Relaxed structures: Ni

The crystal structure of Ni was changed from fcc to bcc or hcp. The composition was held, and the atoms and the lattice relaxed within each structure's symmetry.

Ni (P63/mmc), spin-polarized, relaxed in WC (GPAW):
{"group": "P6_3/mmc", "cell": {"a": 2.456, "c": 4.028}, "sites": [["Ni", "2c", "1/3", "2/3", 0.25]]}
